Crystal record: PtIrAgCu (P3m1)

This crystal was derived from RuIrAgCu (P3m1; itself made from RuIr by substitution) by replacing Ru by Pt.

How was it computed?
VASP relaxed the cell in PBE, with PBE PAW potentials (Cu, Ag, Ir, Pt), a 500 eV cutoff, Gaussian smearing of 0.1 eV. A copy was also relaxed with the machine-learned potential MACE-MPA-0.

Computing times, on virtual CPUs of a shared server
Method | k-points | One run
PBE (VASP) | 17×17×5 | 3.5 min on 2 CPUs
r2SCAN (VASP) | 17×17×5 | 5.8 min on 4 CPUs
MACE-MPA-0 | n/a | under 1 s on 1 CPU
One run is the wall time to compute the 4-atom cell from scratch, at fixed geometry with those k-points, plus any analysis of its bands, orbitals and charges, which differs between methods.

The plasma energy is the unscreened one, from the bands' slopes on the Fermi surface, which was sampled on a fine grid of its own, and not on the k-mesh. It is not the plasmon's energy, which is shifted by transitions between bands. Among metals that have been measured, Drude fits to optical data mostly come within 10% of such values for simple and noble metals. They are up to about 40% lower for transition metals and their compounds, and lower still for strongly correlated ones. The mean over directions is a root mean square. Spin-orbit coupling can matter with Ir and Pt: in tests on metals with 5d elements, it lowered the plasma energy by 5% typically and 17% at most. Bulk PtIrAgCu was computed with parallel spins. At its relaxed geometry under PBE, the lower of two antiparallel starts ends within 15 meV per magnetic atom, so the true order is left open.

What does the calculation predict?
Method | Formation energy (eV/atom) | Spin moment per atom (μB) | Volume per atom (Å³) | Drude plasma energy (mean over directions), in eV
PBE | 0.148 | 0.11 | 15.02 | 5.14
MACE-MPA-0 | 0.149 | n/a | 15.05 | n/a

It has no band gap in PBE, and the states at the Fermi level are mainly Ir d and Pt d. With 22×22×6 k-points in place of 17×17×5, PBE gives a spin moment per atom of 0.14 μB.

What is known of its stability?
At 0 K, MACE-MPA-0 finds no imaginary vibration in a supercell of 64 atoms. In PBE it is unstable against its elements.

Where are the atoms?
The crystal is trigonal (P3m1). Its primitive cell in POSCAR format:
PtIrAgCu
1.0
2.7531 0 0
-1.3766 2.3843 0
0 0 9.1503
Cu Pt Ag Ir
1 1 1 1
Direct
0.3333 0.6667 0.2447
0 0 0.0088
0 0 0.4897
0.3333 0.6667 0.7568